Relaxed structures: Pb3ZrTi2O9

Hydrostatic pressure was applied to Pb3ZrTi2O9. The atoms and the lattice relaxed at each pressure.

Pb3ZrTi2O9 (Cmmm), at 2.5 GPa, relaxed in r2SCAN:
{"group": "Cmmm", "cell": {"a": 5.649, "b": 16.925, "c": 4.015}, "sites": [["O", "2b", 0, 0.5, 0], ["O", "4f", 0.25, 0.25, 0.5], ["O", "4i", 0, 0.1731, 0], ["O", "8q", 0.236, 0.0865, 0.5], ["Pb", "2a", 0, 0, 0], ["Pb", "4i", 0, 0.3217, 0], ["Ti", "4j", 0, 0.1662, 0.5], ["Zr", "2c", 0, 0.5, 0.5]]}

Pb3ZrTi2O9 (Cmmm), at 2.5 GPa, relaxed in PBEsol:
{"group": "Cmmm", "cell": {"a": 5.621, "b": 16.851, "c": 4.0}, "sites": [["O", "2b", 0, 0.5, 0], ["O", "4f", 0.25, 0.25, 0.5], ["O", "4i", 0, 0.1728, 0], ["O", "8q", 0.2367, 0.0866, 0.5], ["Pb", "2a", 0, 0, 0], ["Pb", "4i", 0, 0.3228, 0], ["Ti", "4j", 0, 0.1667, 0.5], ["Zr", "2c", 0, 0.5, 0.5]]}

Pb3ZrTi2O9 (Cmmm), at 5 GPa, relaxed in r2SCAN:
{"group": "Cmmm", "cell": {"a": 5.623, "b": 16.848, "c": 3.999}, "sites": [["O", "2b", 0, 0.5, 0], ["O", "4f", 0.25, 0.25, 0.5], ["O", "4i", 0, 0.1729, 0], ["O", "8q", 0.2364, 0.0866, 0.5], ["Pb", "2a", 0, 0, 0], ["Pb", "4i", 0, 0.3227, 0], ["Ti", "4j", 0, 0.1666, 0.5], ["Zr", "2c", 0, 0.5, 0.5]]}

Pb3ZrTi2O9 (Cmmm), at 5 GPa, relaxed in PBEsol:
{"group": "Cmmm", "cell": {"a": 5.595, "b": 16.774, "c": 3.983}, "sites": [["O", "2b", 0, 0.5, 0], ["O", "4f", 0.25, 0.25, 0.5], ["O", "4i", 0, 0.1726, 0], ["O", "8q", 0.2371, 0.0867, 0.5], ["Pb", "2a", 0, 0, 0], ["Pb", "4i", 0, 0.3237, 0], ["Ti", "4j", 0, 0.1671, 0.5], ["Zr", "2c", 0, 0.5, 0.5]]}

Pb3ZrTi2O9 (Cmmm), at 7.5 GPa, relaxed in r2SCAN:
{"group": "Cmmm", "cell": {"a": 5.599, "b": 16.776, "c": 3.983}, "sites": [["O", "2b", 0, 0.5, 0], ["O", "4f", 0.25, 0.25, 0.5], ["O", "4i", 0, 0.1728, 0], ["O", "8q", 0.2368, 0.0867, 0.5], ["Pb", "2a", 0, 0, 0], ["Pb", "4i", 0, 0.3236, 0], ["Ti", "4j", 0, 0.1669, 0.5], ["Zr", "2c", 0, 0.5, 0.5]]}

Pb3ZrTi2O9 (Cmmm), at 7.5 GPa, relaxed in PBEsol:
{"group": "Cmmm", "cell": {"a": 5.572, "b": 16.703, "c": 3.967}, "sites": [["O", "2b", 0, 0.5, 0], ["O", "4f", 0.25, 0.25, 0.5], ["O", "4i", 0, 0.1725, 0], ["O", "8q", 0.2373, 0.0867, 0.5], ["Pb", "2a", 0, 0, 0], ["Pb", "4i", 0, 0.3246, 0], ["Ti", "4j", 0, 0.1674, 0.5], ["Zr", "2c", 0, 0.5, 0.5]]}
